Relaxed structures: Ge3Si3C2

One point defect at a time was put into Ge3Si3C2: Si vacancy (site 1 of 3); Si vacancy (site 2 of 3). The perfect cell has 32 atoms. Its lattice was held, and the atoms relaxed.

Ge3Si3C2 (Pmm2), relaxed in PBEsol (GPAW):
{"group": "Pmm2", "cell": {"a": 3.518, "b": 3.561, "c": 10.123}, "sites": [["C", "1b", 0, 0.5, 0.1418], ["C", "1c", 0.5, 0, 0.3513], ["Ge", "1a", 0, 0, 0.2476], ["Ge", "1c", 0.5, 0, 0.8974], ["Ge", "1d", 0.5, 0.5, 0.4586], ["Si", "1a", 0, 0, 0.7489], ["Si", "1b", 0, 0.5, 0.6093], ["Si", "1d", 0.5, 0.5, 0.0451]]}

A neutral Si vacancy (site 1 of 3) in Ge3Si3C2 (Pmm2), 32-atom cell, relaxed in r2SCAN (VASP):
{"group": "Fmm2", "cell": {"a": 7.124, "b": 14.087, "c": 20.207}, "sites": [["C", "4a", 0, 0, 0.3212], ["C", "4a", 0, 0, 0.8173], ["C", "8c", 0, 0.2488, 0.3215], ["C", "16e", 0.2469, 0.1228, 0.9267], ["Ge", "8b", 0.25, 0.25, 0.3761], ["Ge", "8c", 0, 0.0974, 0.479], ["Ge", "8c", 0, 0.1284, 0.9826], ["Ge", "8d", 0.2419, 0, 0.8728], ["Ge", "16e", 0.2477, 0.1226, 0.1969], ["Si", "4a", 0, 0, 0.061], ["Si", "8b", 0.25, 0.25, 0.1241], ["Si", "8c", 0, 0.1234, 0.273], ["Si", "8c", 0, 0.1283, 0.7711], ["Si", "8c", 0, 0.2325, 0.5534], ["Si", "8d", 0.2034, 0, 0.6221]]}

A neutral Si vacancy (site 1 of 3) in Ge3Si3C2 (Pmm2), 32-atom cell, relaxed in PBEsol (GPAW):
{"group": "Fmm2", "cell": {"a": 7.122, "b": 14.071, "c": 20.246}, "sites": [["C", "4a", 0, 0, 0.1775], ["C", "4a", 0, 0, 0.6818], ["C", "8c", 0, 0.249, 0.1784], ["C", "16e", 0.2471, 0.123, 0.5728], ["Ge", "8b", 0.25, 0.25, 0.1235], ["Ge", "8c", 0, 0.0968, 0.0205], ["Ge", "8c", 0, 0.1275, 0.5172], ["Ge", "8d", 0.2424, 0, 0.6264], ["Ge", "16e", 0.2476, 0.1187, 0.3037], ["Si", "4a", 0, 0, 0.437], ["Si", "8b", 0.25, 0.25, 0.3755], ["Si", "8c", 0, 0.1231, 0.226], ["Si", "8c", 0, 0.1275, 0.728], ["Si", "8c", 0, 0.2322, 0.9465], ["Si", "8d", 0.1904, 0, 0.8842]]}

A neutral Si vacancy (site 2 of 3) in Ge3Si3C2 (Pmm2), 32-atom cell, relaxed in r2SCAN (VASP):
{"group": "Fmm2", "cell": {"a": 7.124, "b": 14.087, "c": 20.207}, "sites": [["C", "8b", 0.25, 0.25, 0.0688], ["C", "8c", 0, 0.1238, 0.676], ["C", "8c", 0, 0.1271, 0.1764], ["C", "8d", 0.2443, 0, 0.0714], ["Ge", "4a", 0, 0, 0.1254], ["Ge", "4a", 0, 0, 0.6237], ["Ge", "8c", 0, 0.0924, 0.447], ["Ge", "8c", 0, 0.131, 0.9452], ["Ge", "8c", 0, 0.2499, 0.6235], ["Ge", "16e", 0.2495, 0.1223, 0.7308], ["Si", "4a", 0, 0, 0.8698], ["Si", "8b", 0.25, 0.25, 0.3058], ["Si", "8c", 0, 0.2306, 0.376], ["Si", "8d", 0.2007, 0, 0.3088], ["Si", "16e", 0.2498, 0.1236, 0.0214]]}

A neutral Si vacancy (site 2 of 3) in Ge3Si3C2 (Pmm2), 32-atom cell, relaxed in PBEsol (GPAW):
{"group": "Fmm2", "cell": {"a": 7.122, "b": 14.071, "c": 20.246}, "sites": [["C", "8b", 0.25, 0.25, 0.4308], ["C", "8c", 0, 0.1232, 0.324], ["C", "8c", 0, 0.1263, 0.8236], ["C", "8d", 0.2452, 0, 0.929], ["Ge", "4a", 0, 0, 0.3769], ["Ge", "4a", 0, 0, 0.8751], ["Ge", "8c", 0, 0.0916, 0.555], ["Ge", "8c", 0, 0.1298, 0.0553], ["Ge", "8c", 0, 0.25, 0.3761], ["Ge", "16e", 0.2499, 0.1196, 0.2695], ["Si", "4a", 0, 0, 0.1327], ["Si", "8b", 0.25, 0.25, 0.1948], ["Si", "8c", 0, 0.2311, 0.6243], ["Si", "8d", 0.1919, 0, 0.6866], ["Si", "16e", 0.249, 0.1239, 0.4782]]}
